Relaxed structures: Mg3Y

In Mg3Y, one Mg atom in 18 was replaced by Al or Mn. All runs used one cell of 24 atoms, in which the atoms and the lattice relaxed.

Mg3Y (P63/mmc), relaxed in HISS:
{"group": "P6_3/mmc", "cell": {"a": 6.727, "c": 5.168}, "sites": [["Mg", "6h", 0.1617, 0.3235, 0.25], ["Y", "2d", "1/3", "2/3", 0.75]]}

Mg3Y (P63/mmc), relaxed in HSE06:
{"group": "P6_3/mmc", "cell": {"a": 6.712, "c": 5.162}, "sites": [["Mg", "6h", 0.1621, 0.3242, 0.25], ["Y", "2d", "1/3", "2/3", 0.75]]}

Al substituting for Mg in Mg3Y (P63/mmc), 1 in 18, relaxed in r2SCAN:
24
Lattice="3.2965 -5.8228 -5.1259 -6.6014 0 -5.1312 3.2965 5.8228 -5.1259" pbc="T T T"
Y 0.08 1.972 -11.57
Mg -1.661 -0.94 -11.513
Mg 1.701 -0.921 -11.522
Mg -1.591 -4.916 -8.963
Mg -3.304 -1.854 -8.975
Mg 3.309 -1.902 -8.957
Mg -1.677 0.937 -8.994
Mg 1.703 0.918 -9.008
Mg 4.88 0.907 -8.982
Y -3.304 3.86 -8.975
Mg -0.019 3.921 -8.988
Y 0.008 -2.009 -8.874
Al -0.004 -3.953 -6.41
Y 3.209 -3.851 -6.375
Mg -4.947 -0.94 -6.437
Mg -1.74 -0.882 -6.414
Mg 1.733 -0.882 -6.405
Mg -3.329 1.909 -6.397
Mg 3.322 1.909 -6.422
Y -0.004 1.969 -6.41
Mg 1.588 4.902 -6.423
Y -0.015 -2.009 -3.945
Mg -1.71 0.918 -3.811
Mg 1.67 0.937 -3.825

Al substituting for Mg in Mg3Y (P63/mmc), 1 in 18, relaxed in PBEsol:
24
Lattice="3.2684 -5.7566 -5.102 -6.5443 0 -5.1068 3.2684 5.7566 -5.102" pbc="T T T"
Mg -1.644 -0.94 -11.463
Mg 1.679 -0.916 -11.471
Y 0.076 1.941 -11.51
Mg 1.679 0.92 -8.963
Mg -1.592 -4.842 -8.921
Y 0.008 -1.978 -8.851
Mg -3.275 -1.86 -8.933
Mg 3.279 -1.896 -8.916
Mg -1.651 0.935 -8.949
Mg 4.854 0.915 -8.94
Y -3.275 3.821 -8.933
Mg -0.017 3.86 -8.945
Al -0.003 -3.862 -6.38
Y 3.186 -3.816 -6.351
Mg -4.907 -0.94 -6.403
Mg -1.695 -0.9 -6.385
Mg 1.689 -0.9 -6.375
Mg -3.297 1.899 -6.37
Y -0.003 1.942 -6.38
Mg 3.291 1.899 -6.389
Mg 1.583 4.841 -6.39
Y -0.015 -1.978 -3.908
Mg -1.685 0.92 -3.796
Mg 1.644 0.935 -3.81

Al substituting for Mg in Mg3Y (P63/mmc), 1 in 18, relaxed in HISS:
24
Lattice="3.3008 -5.8575 -5.1337 -6.6157 0 -5.1428 3.3008 5.8575 -5.1337" pbc="T T T"
Y 0.087 1.995 -11.591
Mg -1.658 -0.946 -11.53
Mg 1.694 -0.927 -11.543
Mg -1.606 -4.952 -8.983
Mg -3.314 -1.862 -8.992
Mg 3.313 -1.913 -8.971
Mg -1.675 0.944 -9.013
Mg 1.698 0.92 -9.025
Mg 4.895 0.906 -8.992
Y -3.314 3.874 -8.992
Mg -0.024 3.944 -9.004
Y 0.007 -2.035 -8.88
Mg -4.97 -0.946 -6.454
Al -0.006 -3.981 -6.421
Y 3.202 -3.863 -6.384
Mg -1.747 -0.878 -6.428
Mg 1.735 -0.878 -6.414
Mg -3.341 1.925 -6.41
Mg 3.329 1.925 -6.432
Y -0.006 1.992 -6.421
Mg 1.595 4.93 -6.432
Y -0.019 -2.035 -3.962
Mg -1.709 0.92 -3.817
Mg 1.663 0.944 -3.829

Al substituting for Mg in Mg3Y (P63/mmc), 1 in 18, relaxed in HSE06:
24
Lattice="3.2985 -5.8385 -5.1275 -6.6097 0 -5.1357 3.2985 5.8385 -5.1275" pbc="T T T"
Y 0.083 1.98 -11.574
Mg -1.659 -0.947 -11.518
Mg 1.694 -0.926 -11.53
Mg -1.605 -4.929 -8.971
Mg -3.31 -1.865 -8.981
Mg 3.311 -1.911 -8.961
Mg -1.673 0.943 -9
Mg 1.697 0.922 -9.012
Mg 4.893 0.91 -8.982
Y -3.31 3.868 -8.981
Mg -0.023 3.928 -8.993
Y 0.008 -2.02 -8.878
Al -0.005 -3.951 -6.413
Y 3.205 -3.859 -6.379
Mg -4.961 -0.947 -6.443
Mg -1.737 -0.887 -6.42
Mg 1.727 -0.887 -6.406
Mg -3.335 1.92 -6.403
Mg 3.325 1.92 -6.423
Y -0.005 1.98 -6.413
Mg 1.594 4.912 -6.423
Y -0.018 -2.02 -3.948
Mg -1.707 0.922 -3.814
Mg 1.663 0.943 -3.825

Mn substituting for Mg in Mg3Y (P63/mmc), 1 in 18, spin-polarized, relaxed in r2SCAN:
24
Lattice="3.3048 -5.8128 -5.1421 -6.6232 0 -5.1508 3.3048 5.8128 -5.1421" pbc="T T T"
Mg 1.691 -0.91 -11.552
Y 0.081 1.985 -11.586
Mg -1.663 -0.931 -11.548
Mg -1.616 -4.899 -9.003
Mg 3.318 -1.869 -8.999
Mg -3.317 -1.841 -9.007
Mg -1.679 0.929 -9.014
Mg 1.707 0.911 -9.021
Mg 4.91 0.914 -9.002
Y -3.317 3.846 -9.007
Mg -0.025 3.944 -9.005
Y -0.005 -2.025 -8.894
Mg -4.971 -0.931 -6.465
Mg 1.603 4.903 -6.453
Mn -0.006 -3.992 -6.431
Y 3.213 -3.828 -6.419
Mg -1.722 -0.883 -6.432
Mg 1.711 -0.883 -6.431
Mg -3.343 1.886 -6.425
Mg 3.332 1.886 -6.438
Y -0.006 1.977 -6.431
Y -0.006 -2.025 -3.969
Mg -1.718 0.911 -3.842
Mg 1.667 0.929 -3.849

Mn substituting for Mg in Mg3Y (P63/mmc), 1 in 18, spin-polarized, relaxed in PBEsol:
24
Lattice="3.2549 -5.7685 -5.1072 -6.5194 0 -5.1133 3.2549 5.7685 -5.1072" pbc="T T T"
Mg -1.599 -0.928 -11.453
Mg 1.659 -0.9 -11.463
Y 0.141 1.991 -11.505
Mg -1.624 0.927 -8.955
Mg 1.676 0.895 -8.957
Mg -1.606 -4.867 -8.946
Mg 3.274 -1.872 -8.936
Mg -3.264 -1.835 -8.943
Mg 4.852 0.902 -8.935
Y -3.264 3.809 -8.943
Mg -0.027 3.896 -8.944
Y -0.001 -2.052 -8.772
Mn -0.004 -3.982 -6.386
Y 3.106 -3.777 -6.376
Mg -4.928 -0.928 -6.433
Mg -1.691 -0.849 -6.389
Mg 1.683 -0.849 -6.384
Mg -3.309 1.903 -6.375
Mg 3.301 1.903 -6.398
Y -0.004 1.978 -6.387
Mg 1.588 4.868 -6.417
Y -0.007 -2.052 -4.001
Mg -1.684 0.895 -3.816
Mg 1.616 0.927 -3.818

Mn substituting for Mg in Mg3Y (P63/mmc), 1 in 18, spin-polarized, relaxed in HISS:
24
Lattice="3.3357 -5.8314 -5.1608 -6.6854 0 -5.1696 3.3357 5.8314 -5.1608" pbc="T T T"
Mg -1.702 -0.935 -11.606
Mg 1.703 -0.923 -11.607
Y 0.034 1.974 -11.627
Mg -1.633 -4.902 -9.033
Y -0.008 -1.994 -8.989
Mg -3.349 -1.861 -9.04
Mg 3.341 -1.88 -9.033
Mg -1.704 0.935 -9.041
Mg 1.713 0.929 -9.049
Mg 4.957 0.93 -9.037
Y -3.349 3.866 -9.04
Mg -0.017 3.951 -9.037
Mn -0.006 -3.969 -6.455
Mg -4.995 -0.935 -6.473
Mg -1.716 -0.921 -6.454
Mg 1.704 -0.921 -6.456
Mg -3.356 1.882 -6.455
Mg 3.345 1.882 -6.454
Y -0.006 1.97 -6.455
Mg 1.621 4.909 -6.464
Y 3.29 -3.858 -6.444
Y -0.004 -1.994 -3.92
Mg -1.724 0.929 -3.861
Mg 1.692 0.935 -3.868

Mn substituting for Mg in Mg3Y (P63/mmc), 1 in 18, spin-polarized, relaxed in HSE06:
24
Lattice="3.3252 -5.8178 -5.1507 -6.6643 0 -5.1594 3.3252 5.8178 -5.1507" pbc="T T T"
Mg -1.688 -0.936 -11.579
Mg 1.697 -0.92 -11.581
Y 0.047 1.972 -11.603
Mg -1.631 -4.888 -9.016
Y -0.007 -1.998 -8.957
Mg -3.338 -1.858 -9.022
Mg 3.333 -1.879 -9.016
Mg -1.693 0.934 -9.025
Mg 1.709 0.927 -9.032
Mg 4.945 0.93 -9.019
Y -3.338 3.858 -9.022
Mg -0.019 3.939 -9.019
Mg -4.987 -0.936 -6.465
Mg 1.617 4.898 -6.454
Mn -0.006 -3.962 -6.442
Y 3.266 -3.846 -6.432
Mg -1.71 -0.916 -6.442
Mg 1.699 -0.916 -6.442
Mg -3.35 1.883 -6.441
Mg 3.339 1.883 -6.443
Y -0.006 1.967 -6.442
Y -0.004 -1.998 -3.928
Mg -1.72 0.927 -3.852
Mg 1.682 0.934 -3.86
